Crystal record: Hf3Si5Ge (C2)

Hf3Si5Ge was derived from TiSi2 (P6222) by replacing 16.7% of the Si by Ge in an ordered pattern, then replacing Ti by Hf.

How was it computed?
The geometry is from r2SCAN (500 eV cutoff) under symmetry constraints. Values from PBEsol and the machine-learned potential PET-MAD-S 1.6 follow a separate relaxation.

Computing times, on virtual CPUs of a shared AMD EPYC server
Method | k-points | One run
r2SCAN | 8×8×5 | 3 min on 1 CPU
PBEsol | 8×8×5 | 90 s on 1 CPU
r2SCAN+SOC | 8×8×5 | 3.2 min on 2 CPUs
HSE12 | 8×8×5 | 1.9 min on 8 CPUs
HSE06 | 8×8×5 | 93 s on 8 CPUs
PET-MAD-S 1.6 | n/a | under 1 s on 1 CPU
One run is the wall time to compute the 9-atom cell from scratch, at fixed geometry with those k-points, plus any analysis of its bands, orbitals and charges, which differs between methods.

The density of states is a broadened average over interpolated bands, and can be 20% or more from the value at the Fermi level itself.

Where are the atoms?
Monoclinic, C2 (No. 5), with a = 4.960 Å, b = 8.614 Å, c = 6.856 Å, β = 90.0°
Ge 2a (0, 0.838, 0)
Si 4c (0.258, 0.423, 0.662), 4c (0.238, 0.079, 0.667), 2a (0, 0.159, 0)
Hf 2a (0, 0.499, 0), 4c (0.249, 0.250, 0.335)

What does the calculation predict?
Property | Method and value
Formation energy (eV/atom) | r2SCAN gives −0.446, PBEsol gives −0.580, PET-MAD-S 1.6 gives −0.447
Volume per atom (Å³) | r2SCAN gives 16.27, PBEsol gives 16.01, PET-MAD-S 1.6 gives 16.30
Bulk modulus (GPa) | r2SCAN gives 141, PBEsol gives 145, PET-MAD-S 1.6 gives 133
Density of states at E_F (states/eV per atom) | r2SCAN gives 0.33, PBEsol gives 0.36
Shear modulus (GPa) | r2SCAN gives 112, PBEsol gives 108, PET-MAD-S 1.6 gives 91
Debye temperature from elasticity (K) | r2SCAN gives 470, PBEsol gives 462, PET-MAD-S 1.6 gives 427

It has no band gap in r2SCAN, and the states at the Fermi level are mainly Hf d and Si p. It has none in HSE12 or HSE06 either.

What is known of its stability?
At 0 K, PBEsol finds no imaginary vibration at the zone centre.